Relaxed structures: ZnSnF6

Films of ZnSnF6 with (10-10) faces were cut to different thicknesses. Each has the bulk's composition, and bare surfaces. The in-plane lattice was held at the bulk's, and all atoms relaxed.

ZnSnF6 (R-3), relaxed in PBEsol (our DFT code):
{"group": "R-3", "cell": {"a": 5.231, "c": 13.885}, "sites": [["F", "18f", 0.0035, 0.6209, 0.2491], ["Sn", "3b", 0, 0, 0.5], ["Zn", "3a", 0, 0, 0]]}

ZnSnF6 (R-3), relaxed in WC (SIESTA):
{"group": "R-3", "cell": {"a": 5.079, "c": 14.098}, "sites": [["F", "18f", 0.002, 0.6491, 0.2493], ["Sn", "3b", 0, 0, 0.5], ["Zn", "3a", 0, 0, 0]]}

The (10-10) surface of ZnSnF6 (R-3), 6.0 Å film, relaxed in PBEsol (our DFT code):
32
Lattice="13.8855 0 0 0 5.2313 0 0 0 17.9759" pbc="T T F"
F 11.658 1.613 5.705
F 6.028 3.785 5.901
F 1.31 4.907 6.61
F 3.69 1.315 6.685
Zn 4.975 2.758 6.865
F 10.255 3.737 7.389
F 9.521 1.046 7.509
Sn 11.244 2.042 7.489
Sn 2.509 0.301 7.945
F 12.888 3.073 7.863
F 3.682 3.931 7.874
F 1.48 1.987 8.263
F 12.208 0.449 8.397
F 5.721 1.751 8.423
F 7.855 3.231 8.592
Zn 8.971 4.762 8.614
Zn 0.286 3.085 9.362
F 1.402 4.616 9.384
F 3.536 0.864 9.553
F 10.934 2.167 9.579
F 7.777 0.629 9.713
Sn 6.748 2.314 10.031
F 5.575 3.916 10.102
F 10.254 4.774 10.113
Sn 11.899 0.573 10.487
F 13.621 1.569 10.467
F 12.887 4.11 10.587
Zn 4.282 5.089 11.111
F 5.567 1.3 11.291
F 7.947 2.94 11.365
F 3.229 4.062 12.075
F 11.484 1.003 12.271

The (10-10) surface of ZnSnF6 (R-3), 7.6 Å film, relaxed in PBEsol (our DFT code):
40
Lattice="13.8855 0 0 0 5.2313 0 0 0 19.486" pbc="T T F"
F 11.94 1.813 5.578
F 5.539 3.603 5.578
F 1.178 4.759 6.554
Zn 4.585 2.653 6.704
F 9.394 1.394 6.835
F 3.441 1.14 6.859
F 10.35 4.195 7.027
Sn 11.09 2.391 7.152
F 3.482 3.783 7.939
Sn 2.203 0.071 8.06
F 12.681 3.09 8.066
F 5.872 2.035 8.206
F 1.128 1.715 8.404
Zn 9.372 0.026 8.485
F 8.178 3.628 8.533
F 10.735 1.534 8.876
F 1 4.33 9.337
F 3.357 0.785 9.567
F 8.037 0.97 9.558
Zn 0 2.616 9.743
Sn 6.943 2.616 9.743
F 5.849 4.261 9.928
F 10.529 4.446 9.919
F 12.885 0.901 10.149
F 3.15 3.697 10.61
F 5.708 1.604 10.953
Zn 4.514 5.205 11.001
F 12.758 3.516 11.082
F 8.013 3.196 11.28
F 1.205 2.141 11.42
Sn 11.682 5.16 11.426
F 10.404 1.449 11.547
Sn 2.795 2.84 12.334
F 3.536 1.037 12.459
F 10.445 4.091 12.627
F 4.492 3.837 12.651
Zn 9.301 2.579 12.782
F 12.708 0.472 12.932
F 8.346 1.628 13.908
F 1.945 3.418 13.908

The (10-10) surface of ZnSnF6 (R-3), 7.6 Å film, relaxed in r2SCAN (our DFT code):
40
Lattice="13.9375 0 0 0 5.1384 0 0 0 19.486" pbc="T T F"
F 12.026 1.708 5.636
F 5.607 3.643 5.726
F 1.193 4.618 6.61
Zn 4.632 2.591 6.744
F 9.441 1.411 6.838
F 3.457 1.102 6.868
F 10.428 4.15 7.04
Sn 11.156 2.351 7.165
F 3.497 3.691 7.978
Sn 2.226 0.066 8.086
F 12.731 3.053 8.087
F 5.899 1.938 8.234
F 1.154 1.704 8.401
Zn 9.393 0.026 8.482
F 8.196 3.549 8.515
F 10.756 1.526 8.883
F 1.026 4.276 9.385
F 3.382 0.794 9.575
F 8.079 0.944 9.596
Zn 0 2.569 9.743
Sn 6.969 2.569 9.743
F 5.858 4.194 9.89
F 10.556 4.345 9.911
F 12.911 0.862 10.101
F 3.181 3.613 10.603
F 5.742 1.589 10.971
Zn 4.544 5.112 11.004
F 12.784 3.434 11.085
F 8.038 3.201 11.252
F 1.207 2.085 11.399
Sn 11.711 5.072 11.4
F 10.44 1.447 11.508
Sn 2.781 2.788 12.321
F 3.509 0.989 12.446
F 4.496 3.728 12.648
F 10.48 4.036 12.618
Zn 9.305 2.547 12.742
F 12.744 0.52 12.877
F 8.331 1.495 13.76
F 1.912 3.43 13.85

The (10-10) surface of ZnSnF6 (R-3), 7.6 Å film, relaxed in WC (SIESTA):
40
Lattice="14.0952 0 0 0 5.08 0 0 0 19.486" pbc="T T F"
F 12.139 1.643 5.631
F 5.769 3.722 6.028
F 1.197 4.548 6.58
F 3.54 1.046 6.789
Zn 4.739 2.541 6.844
F 9.491 1.424 6.915
F 10.548 4.165 7.007
Sn 11.283 2.335 7.186
Sn 2.244 0.076 8.076
F 12.872 3.11 8.106
F 3.498 3.582 8.056
F 6.037 1.699 8.252
F 1.168 1.772 8.33
F 8.301 3.484 8.449
Zn 9.487 0.033 8.539
F 10.943 1.439 8.919
F 1.002 4.293 9.441
F 3.436 0.888 9.549
Zn 0 2.54 9.743
Sn 7.048 2.54 9.743
F 5.859 4.163 9.697
F 8.236 0.917 9.789
F 10.659 4.191 9.937
F 13.093 0.787 10.045
F 3.152 3.641 10.567
Zn 4.608 5.047 10.947
F 5.794 1.596 11.037
F 12.927 3.308 11.156
F 8.059 3.381 11.234
F 10.597 1.498 11.43
F 1.223 1.97 11.38
Sn 11.852 5.004 11.41
Sn 2.812 2.745 12.3
F 3.547 0.915 12.479
Zn 9.356 2.539 12.642
F 4.604 3.656 12.571
F 10.556 4.034 12.697
F 12.898 0.532 12.906
F 8.326 1.358 13.458
F 1.957 3.436 13.855
